Crystal record: TiMoAlN (P-6m2)

TiMoAlN was modelled from TiTaAlN (P-6m2) by replacing Ta by Mo.

Method
We optimised the atoms and lattice with plane-wave r2SCAN in our DFT code, keeping the symmetry. For comparison we relaxed it with the hybrid HSE06 (our DFT code).

Computing times, on virtual CPUs of a shared AMD EPYC server
Method | k-points | One run
r2SCAN (our DFT code) | 13×13×3 | 38 s on 1 CPU
MS-B86bl (VASP) | 13×13×3 | not given
MS2 (VASP) | 13×13×3 | not given
HSE06 (our DFT code) | 11×11×3 | 44 s on 4 CPUs
One run is the wall time to compute the 8-atom cell from scratch, at fixed geometry with those k-points, plus any analysis of its bands, orbitals and charges, which differs between methods.

The resistivity is only the part that phonons cause in a perfect, ordered crystal, by the Boltzmann equation with harmonic phonons and no thermal expansion. In tests, half of 74 compounds measured 1.1 to 2 times r2SCAN's value, or 1.2 to 2.1 times PBEsol's, in part from their defects. A quarter measured more, carbides often several times as much, and a few about a third less than was computed. With a mean free path under about 3 nm a real metal's resistivity begins to saturate. That is left out, and may be why PBEsol puts titanium's and vanadium's about 25% high. Vanadium's is 60% high in r2SCAN, which makes its coupling too strong. The mean over directions is the inverse of the mean conductivity, and is near a polycrystal's value. HSE06 tends to make a metal's bands too wide and its moments too large, so a GGA is often nearer to measurement.

Structure
The crystal is hexagonal (P-6m2). Its primitive cell in POSCAR format:
TiMoAlN
1.0
2.9795 0 0
-1.4897 2.5803 0
0 0 13.556
N Al Ti Mo
2 2 2 2
Direct
0.6667 0.3333 0.2532
0.6667 0.3333 0.7468
0 0 0
0.3333 0.6667 0.5
0 0 0.3356
0 0 0.6644
0.3333 0.6667 0.1619
0.3333 0.6667 0.8381

Properties
Property | r2SCAN | HSE06
Formation energy (eV/atom) | −0.793 | −0.750
Volume per atom (Å³) | 13.03 | 12.92
Resistivity from phonons at 300 K (mean over directions), in μΩ cm | 60.7 | n/a

It has no band gap in r2SCAN, and the states at the Fermi level are mainly Mo d and Ti d. It has none in HSE06 either.

Stability
At 0 K, r2SCAN finds no imaginary vibration in a supercell of 400 atoms.